Relaxed structures: CdZnTe2

One point defect at a time was put into strained CdZnTe2: Cd-on-Te antisite (next to 3 Cd and 1 Zn); Zn-on-Te antisite (next to 1 Cd and 3 Zn); Te interstitial. The perfect cell has 28 atoms. Its lattice was held, and the atoms relaxed.

A neutral Cd-on-Te antisite (next to 3 Cd and 1 Zn) in CdZnTe2 (R3m), under -3% of biaxial strain in the (0001) plane ({111} on the underlying cubic axes), 28-atom cell, relaxed in PBEsol (VASP):
{"group": "R3", "cell": {"a": 11.347, "c": 22.396}, "sites": [["Cd", "3a", 0, 0, 0.2562], ["Cd", "3a", 0, 0, 0.8342], ["Cd", "9b", 0.0332, 0.1764, 0.9327], ["Cd", "9b", 0.1521, 0.7393, 0.2431], ["Te", "3a", 0, 0, 0.3834], ["Te", "9b", 0.0527, 0.2405, 0.0539], ["Te", "9b", 0.0658, 0.4737, 0.2039], ["Te", "9b", 0.1349, 0.7128, 0.3684], ["Te", "9b", 0.1541, 0.7462, 0.873], ["Zn", "3a", 0, 0, 0.7246], ["Zn", "9b", 0.0587, 0.2457, 0.4195], ["Zn", "9b", 0.1431, 0.7216, 0.756]]}

A neutral Zn-on-Te antisite (next to 1 Cd and 3 Zn) in CdZnTe2 (R3m), under -3% of biaxial strain in the (0001) plane ({111} on the underlying cubic axes), 28-atom cell, relaxed in PBEsol (VASP):
28
Lattice="2.1443 6.19 7.4653 -6.4329 -1.238 7.4653 4.2886 -4.952 7.4653" pbc="T T T"
Te 2.231 -1.273 4.446
Te -2.111 -1.175 4.654
Cd 0.174 0.083 5.622
Te -4.4 -0.032 8.404
Te 0.121 -0.016 8.429
Te 2.127 -3.639 8.465
Te 1.99 3.669 8.517
Zn -2.146 1.282 8.747
Zn -4.395 -2.497 9.301
Zn -0.047 -2.461 9.35
Zn 4.277 -2.362 9.332
Zn -0.014 5.142 9.542
Zn 2.202 1.218 9.561
Te -2.198 1.409 11.56
Te 0.086 -2.354 11.978
Te 4.194 -2.359 11.983
Te 2.124 0.794 12.154
Cd 0.032 2.373 12.94
Cd -2.107 -1.036 12.992
Cd -0.128 -4.879 13.066
Cd 4.052 2.458 13.132
Cd -4.258 2.415 13.15
Cd 2.146 -2.163 13.949
Te -0.048 2.559 15.81
Te -2.051 -1.12 15.856
Zn 2.14 -1.059 16.471
Zn -0.015 0.222 16.923
Te -0.125 0.003 19.487

A neutral Te interstitial in CdZnTe2 (R3m), under -3% of biaxial strain in the (0001) plane ({111} on the underlying cubic axes), 28-atom cell, relaxed in PBEsol (VASP):
29
Lattice="2.1443 6.19 7.4653 -6.4329 -1.238 7.4653 4.2886 -4.952 7.4653" pbc="T T T"
Te -2.33 -1.089 4.481
Te 1.998 -1.152 4.635
Cd -0.192 0.077 5.714
Te -0.13 -0.022 8.472
Te -4.444 0.075 8.546
Te 2.029 3.824 8.522
Te 2.182 -3.518 8.6
Zn 2.074 1.273 8.93
Te -2.204 -3.589 9.372
Zn -2.257 1.184 9.373
Zn -0.087 5.16 9.373
Zn -4.507 -2.336 9.487
Zn 4.255 -2.314 9.62
Zn 0.127 -2.339 9.668
Te 2.257 1.055 11.504
Te -2.435 1.078 11.947
Cd -0.111 2.414 11.913
Te 0.156 -2.437 12.245
Te 4.078 -2.312 12.221
Cd -0.234 -4.978 13.247
Cd -2.124 -1.354 13.197
Cd -4.356 2.525 13.237
Cd 3.74 2.628 13.319
Cd 1.98 -0.88 13.56
Te 1.013 1.926 14.384
Te -2.1 -1.17 15.945
Te 2.072 -1.223 16.288
Zn -0.091 -0.024 17.197
Te -0.357 0.091 19.76
